Relaxed structures: NaWO3

In NaWO3, every Na atom was replaced by Li, K, Rb or Ag. Each began in the structure of NaWO3, and the atoms and the lattice relaxed within its symmetry.

NaWO3 (Pm-3m), unstable to distortion according to a learned potential, relaxed in r2SCAN (our DFT code):
{"group": "Pm-3m", "cell": {"a": 3.877}, "sites": [["Na", "1b", 0.5, 0.5, 0.5], ["O", "3d", 0, 0, 0.5], ["W", "1a", 0, 0, 0]]}

NaWO3 (Pm-3m), unstable to distortion according to a learned potential, relaxed in optB86b-vdW (VASP):
{"group": "Pm-3m", "cell": {"a": 3.9}, "sites": [["Na", "1b", 0.5, 0.5, 0.5], ["O", "3d", 0, 0, 0.5], ["W", "1a", 0, 0, 0]]}

NaWO3 (Pm-3m), unstable to distortion according to a learned potential, relaxed in r2SCAN+D3(BJ) (our DFT code):
{"group": "Pm-3m", "cell": {"a": 3.869}, "sites": [["Na", "1b", 0.5, 0.5, 0.5], ["O", "3d", 0, 0, 0.5], ["W", "1a", 0, 0, 0]]}

LiWO3 (Pm-3m), unstable to distortion according to a learned potential, relaxed in r2SCAN (our DFT code):
{"group": "Pm-3m", "cell": {"a": 3.862}, "sites": [["Li", "1b", 0.5, 0.5, 0.5], ["O", "3d", 0, 0, 0.5], ["W", "1a", 0, 0, 0]]}

LiWO3 (Pm-3m), unstable to distortion according to a learned potential, relaxed in optB86b-vdW (VASP):
{"group": "Pm-3m", "cell": {"a": 3.884}, "sites": [["Li", "1b", 0.5, 0.5, 0.5], ["O", "3d", 0, 0, 0.5], ["W", "1a", 0, 0, 0]]}

LiWO3 (Pm-3m), unstable to distortion according to a learned potential, relaxed in r2SCAN+D3(BJ) (our DFT code):
{"group": "Pm-3m", "cell": {"a": 3.855}, "sites": [["Li", "1b", 0.5, 0.5, 0.5], ["O", "3d", 0, 0, 0.5], ["W", "1a", 0, 0, 0]]}

KWO3 (Pm-3m), unstable to distortion according to a learned potential, relaxed in r2SCAN (our DFT code):
{"group": "Pm-3m", "cell": {"a": 3.924}, "sites": [["K", "1b", 0.5, 0.5, 0.5], ["O", "3d", 0, 0, 0.5], ["W", "1a", 0, 0, 0]]}

KWO3 (Pm-3m), unstable to distortion according to a learned potential, relaxed in PBEsol (our DFT code):
{"group": "Pm-3m", "cell": {"a": 3.916}, "sites": [["K", "1b", 0.5, 0.5, 0.5], ["O", "3d", 0, 0, 0.5], ["W", "1a", 0, 0, 0]]}

KWO3 (Pm-3m), unstable to distortion according to a learned potential, relaxed in optB86b-vdW (VASP):
{"group": "Pm-3m", "cell": {"a": 3.943}, "sites": [["K", "1b", 0.5, 0.5, 0.5], ["O", "3d", 0, 0, 0.5], ["W", "1a", 0, 0, 0]]}

KWO3 (Pm-3m), unstable to distortion according to a learned potential, relaxed in r2SCAN+D3(BJ) (our DFT code):
{"group": "Pm-3m", "cell": {"a": 3.915}, "sites": [["K", "1b", 0.5, 0.5, 0.5], ["O", "3d", 0, 0, 0.5], ["W", "1a", 0, 0, 0]]}

RbWO3 (Pm-3m), unstable to distortion according to a learned potential, relaxed in r2SCAN (our DFT code):
{"group": "Pm-3m", "cell": {"a": 3.968}, "sites": [["O", "3d", 0, 0, 0.5], ["Rb", "1b", 0.5, 0.5, 0.5], ["W", "1a", 0, 0, 0]]}

RbWO3 (Pm-3m), unstable to distortion according to a learned potential, relaxed in PBEsol (our DFT code):
{"group": "Pm-3m", "cell": {"a": 3.956}, "sites": [["O", "3d", 0, 0, 0.5], ["Rb", "1b", 0.5, 0.5, 0.5], ["W", "1a", 0, 0, 0]]}

RbWO3 (Pm-3m), unstable to distortion according to a learned potential, relaxed in optB86b-vdW (VASP):
{"group": "Pm-3m", "cell": {"a": 3.984}, "sites": [["O", "3d", 0, 0, 0.5], ["Rb", "1b", 0.5, 0.5, 0.5], ["W", "1a", 0, 0, 0]]}

RbWO3 (Pm-3m), unstable to distortion according to a learned potential, relaxed in r2SCAN+D3(BJ) (our DFT code):
{"group": "Pm-3m", "cell": {"a": 3.96}, "sites": [["O", "3d", 0, 0, 0.5], ["Rb", "1b", 0.5, 0.5, 0.5], ["W", "1a", 0, 0, 0]]}

AgWO3 (Pm-3m), unstable to distortion according to a learned potential, relaxed in r2SCAN (our DFT code):
{"group": "Pm-3m", "cell": {"a": 3.896}, "sites": [["Ag", "1b", 0.5, 0.5, 0.5], ["O", "3d", 0, 0, 0.5], ["W", "1a", 0, 0, 0]]}

AgWO3 (Pm-3m), unstable to distortion according to a learned potential, relaxed in optB86b-vdW (VASP):
{"group": "Pm-3m", "cell": {"a": 3.916}, "sites": [["Ag", "1b", 0.5, 0.5, 0.5], ["O", "3d", 0, 0, 0.5], ["W", "1a", 0, 0, 0]]}

AgWO3 (Pm-3m), unstable to distortion according to a learned potential, relaxed in r2SCAN+D3(BJ) (our DFT code):
{"group": "Pm-3m", "cell": {"a": 3.888}, "sites": [["Ag", "1b", 0.5, 0.5, 0.5], ["O", "3d", 0, 0, 0.5], ["W", "1a", 0, 0, 0]]}
